Relaxed structures: ThNBr

In ThNBr, every Th atom was replaced by Zr, Sn, Hf or U. Each began in the structure of ThNBr, and the atoms and the lattice relaxed within its symmetry.

ThNBr (P4/nmm), relaxed in PBEsol:
{"group": "P4/nmm", "origin": 2, "cell": {"a": 4.066, "c": 7.474}, "sites": [["Br", "2c", 0.25, 0.25, 0.368], ["N", "2a", 0.25, 0.75, 0], ["Th", "2c", 0.25, 0.25, 0.8468]]}

ThNBr (P4/nmm), relaxed in rVV10+U:
{"group": "P4/nmm", "origin": 2, "cell": {"a": 4.142, "c": 7.631}, "sites": [["Br", "2c", 0.25, 0.25, 0.3697], ["N", "2a", 0.25, 0.75, 0], ["Th", "2c", 0.25, 0.25, 0.8482]]}

ZrNBr (P4/nmm), unstable to distortion according to a learned potential, relaxed in PBEsol:
{"group": "P4/nmm", "origin": 2, "cell": {"a": 3.68, "c": 8.638}, "sites": [["Br", "2c", 0.25, 0.25, 0.3198], ["N", "2a", 0.25, 0.75, 0], ["Zr", "2c", 0.25, 0.25, 0.8829]]}

ZrNBr (P4/nmm), unstable to distortion according to a learned potential, relaxed in rVV10+U:
{"group": "P4/nmm", "origin": 2, "cell": {"a": 3.744, "c": 8.449}, "sites": [["Br", "2c", 0.25, 0.25, 0.3337], ["N", "2a", 0.25, 0.75, 0], ["Zr", "2c", 0.25, 0.25, 0.879]]}

ZrNBr (P4/nmm), unstable to distortion according to a learned potential, relaxed in r2SCAN:
{"group": "P4/nmm", "origin": 2, "cell": {"a": 3.712, "c": 8.753}, "sites": [["Br", "2c", 0.25, 0.25, 0.3188], ["N", "2a", 0.25, 0.75, 0], ["Zr", "2c", 0.25, 0.25, 0.8848]]}

SnNBr (P4/nmm), unstable to distortion according to a learned potential, relaxed in PBEsol:
{"group": "P4/nmm", "origin": 2, "cell": {"a": 3.767, "c": 8.505}, "sites": [["Br", "2c", 0.25, 0.25, 0.3281], ["N", "2a", 0.25, 0.75, 0], ["Sn", "2c", 0.25, 0.25, 0.875]]}

SnNBr (P4/nmm), unstable to distortion according to a learned potential, relaxed in rVV10+U:
{"group": "P4/nmm", "origin": 2, "cell": {"a": 3.844, "c": 8.459}, "sites": [["Br", "2c", 0.25, 0.25, 0.3412], ["N", "2a", 0.25, 0.75, 0], ["Sn", "2c", 0.25, 0.25, 0.8707]]}

SnNBr (P4/nmm), unstable to distortion according to a learned potential, relaxed in r2SCAN:
{"group": "P4/nmm", "origin": 2, "cell": {"a": 3.853, "c": 8.533}, "sites": [["Br", "2c", 0.25, 0.25, 0.3245], ["N", "2a", 0.25, 0.75, 0], ["Sn", "2c", 0.25, 0.25, 0.8893]]}

HfNBr (P4/nmm), unstable to distortion according to a learned potential, relaxed in PBEsol:
{"group": "P4/nmm", "origin": 2, "cell": {"a": 3.66, "c": 8.676}, "sites": [["Br", "2c", 0.25, 0.25, 0.3187], ["Hf", "2c", 0.25, 0.25, 0.8846], ["N", "2a", 0.25, 0.75, 0]]}

HfNBr (P4/nmm), unstable to distortion according to a learned potential, relaxed in rVV10+U:
{"group": "P4/nmm", "origin": 2, "cell": {"a": 3.723, "c": 8.478}, "sites": [["Br", "2c", 0.25, 0.25, 0.333], ["Hf", "2c", 0.25, 0.25, 0.8805], ["N", "2a", 0.25, 0.75, 0]]}

HfNBr (P4/nmm), unstable to distortion according to a learned potential, relaxed in r2SCAN:
{"group": "P4/nmm", "origin": 2, "cell": {"a": 3.686, "c": 8.775}, "sites": [["Br", "2c", 0.25, 0.25, 0.3179], ["Hf", "2c", 0.25, 0.25, 0.8866], ["N", "2a", 0.25, 0.75, 0]]}

UNBr (P4/nmm), spin-polarized, relaxed in PBEsol:
{"group": "P4/nmm", "origin": 2, "cell": {"a": 3.782, "c": 8.574}, "sites": [["Br", "2c", 0.25, 0.25, 0.3328], ["N", "2a", 0.25, 0.75, 0], ["U", "2c", 0.25, 0.25, 0.8646]]}

UNBr (P4/nmm), spin-polarized, relaxed in r2SCAN:
{"group": "P4/nmm", "origin": 2, "cell": {"a": 3.856, "c": 8.852}, "sites": [["Br", "2c", 0.25, 0.25, 0.3307], ["N", "2a", 0.25, 0.75, 0], ["U", "2c", 0.25, 0.25, 0.8675]]}

ZrNBr (P4/nmm), held on the lattice of ThNBr, relaxed in PBEsol:
{"group": "P4/nmm", "origin": 2, "cell": {"a": 4.066, "c": 7.472}, "sites": [["Br", "2c", 0.25, 0.25, 0.3406], ["N", "2a", 0.25, 0.75, 0], ["Zr", "2c", 0.25, 0.25, 0.8945]]}

ZrNBr (P4/nmm), held on the lattice of ThNBr, relaxed in rVV10+U:
{"group": "P4/nmm", "origin": 2, "cell": {"a": 4.143, "c": 7.626}, "sites": [["Br", "2c", 0.25, 0.25, 0.3437], ["N", "2a", 0.25, 0.75, 0], ["Zr", "2c", 0.25, 0.25, 0.895]]}

ZrNBr (P4/nmm), held on the lattice of ThNBr, relaxed in r2SCAN (doubtful: it relaxed to a cell whose proportions differ from the given one's by over 8%):
{"group": "P4/nmm", "origin": 2, "cell": {"a": 4.071, "c": 8.143}, "sites": [["Br", "2c", 0.25, 0.25, 0.3216], ["N", "2a", 0.25, 0.75, 0], ["Zr", "2c", 0.25, 0.25, 0.9004]]}
